Relaxed structures: TaV2

In TaV2, one V atom in 16 was replaced by Zr, Hf or Pb. All runs used one cell of 24 atoms, in which the atoms and the lattice relaxed.

TaV2 (Fd-3m), relaxed in SG4 (VASP):
{"group": "Fd-3m", "origin": 2, "cell": {"a": 7.064}, "sites": [["Ta", "8b", 0.125, 0.125, 0.625], ["V", "16c", 0, 0, 0]]}

Zr substituting for V in TaV2 (Fd-3m), 1 in 16, relaxed in r2SCAN (VASP):
{"group": "R-3m", "cell": {"a": 10.11, "c": 12.436}, "sites": [["Ta", "6c", 0, 0, 0.3756], ["Ta", "18h", 0.0058, 0.5029, 0.3759], ["V", "9e", 0, 0.5, 0], ["V", "18g", 0, 0.2483, 0.5], ["V", "18h", 0.0855, 0.171, 0.1741], ["Zr", "3a", 0, 0, 0]]}

Zr substituting for V in TaV2 (Fd-3m), 1 in 16, relaxed in PBEsol (VASP):
{"group": "R-3m", "cell": {"a": 10.023, "c": 12.356}, "sites": [["Ta", "6c", 0, 0, 0.3754], ["Ta", "18h", 0.0053, 0.5027, 0.3759], ["V", "9e", 0, 0.5, 0], ["V", "18g", 0, 0.2479, 0.5], ["V", "18h", 0.0856, 0.1712, 0.1738], ["Zr", "3a", 0, 0, 0]]}

Zr substituting for V in TaV2 (Fd-3m), 1 in 16, relaxed in SG4 (VASP):
{"group": "R-3m", "cell": {"a": 10.041, "c": 12.374}, "sites": [["Ta", "6c", 0, 0, 0.3754], ["Ta", "18h", 0.0054, 0.5027, 0.3759], ["V", "9e", 0, 0.5, 0], ["V", "18g", 0, 0.248, 0.5], ["V", "18h", 0.0855, 0.1711, 0.1737], ["Zr", "3a", 0, 0, 0]]}

Hf substituting for V in TaV2 (Fd-3m), 1 in 16, relaxed in r2SCAN (VASP):
{"group": "R-3m", "cell": {"a": 10.09, "c": 12.477}, "sites": [["Hf", "3a", 0, 0, 0], ["Ta", "6c", 0, 0, 0.3759], ["Ta", "18h", 0.0044, 0.5022, 0.3756], ["V", "9e", 0, 0.5, 0], ["V", "18g", 0, 0.2483, 0.5], ["V", "18h", 0.0852, 0.1705, 0.1743]]}

Hf substituting for V in TaV2 (Fd-3m), 1 in 16, relaxed in PBEsol (VASP):
{"group": "R-3m", "cell": {"a": 10.0, "c": 12.4}, "sites": [["Hf", "3a", 0, 0, 0], ["Ta", "6c", 0, 0, 0.3757], ["Ta", "18h", 0.0043, 0.5021, 0.3757], ["V", "9e", 0, 0.5, 0], ["V", "18g", 0, 0.248, 0.5], ["V", "18h", 0.0854, 0.1708, 0.1739]]}

Hf substituting for V in TaV2 (Fd-3m), 1 in 16, relaxed in SG4 (VASP):
{"group": "R-3m", "cell": {"a": 10.021, "c": 12.414}, "sites": [["Hf", "3a", 0, 0, 0], ["Ta", "6c", 0, 0, 0.3758], ["Ta", "18h", 0.0043, 0.5021, 0.3757], ["V", "9e", 0, 0.5, 0], ["V", "18g", 0, 0.2481, 0.5], ["V", "18h", 0.0853, 0.1706, 0.1739]]}

Pb substituting for V in TaV2 (Fd-3m), 1 in 16, relaxed in r2SCAN (VASP):
{"group": "R-3m", "cell": {"a": 10.075, "c": 12.616}, "sites": [["Pb", "3a", 0, 0, 0], ["Ta", "6c", 0, 0, 0.3756], ["Ta", "18h", 0.0093, 0.5047, 0.3748], ["V", "9e", 0, 0.5, 0], ["V", "18g", 0, 0.2497, 0.5], ["V", "18h", 0.085, 0.17, 0.1752]]}

Pb substituting for V in TaV2 (Fd-3m), 1 in 16, relaxed in PBEsol (VASP):
{"group": "R-3m", "cell": {"a": 9.989, "c": 12.55}, "sites": [["Pb", "3a", 0, 0, 0], ["Ta", "6c", 0, 0, 0.3759], ["Ta", "18h", 0.0091, 0.5046, 0.3747], ["V", "9e", 0, 0.5, 0], ["V", "18g", 0, 0.2494, 0.5], ["V", "18h", 0.085, 0.17, 0.1753]]}

Pb substituting for V in TaV2 (Fd-3m), 1 in 16, relaxed in SG4 (VASP):
{"group": "R-3m", "cell": {"a": 10.009, "c": 12.553}, "sites": [["Pb", "3a", 0, 0, 0], ["Ta", "6c", 0, 0, 0.3758], ["Ta", "18h", 0.0089, 0.5045, 0.3747], ["V", "9e", 0, 0.5, 0], ["V", "18g", 0, 0.2495, 0.5], ["V", "18h", 0.085, 0.1699, 0.1751]]}
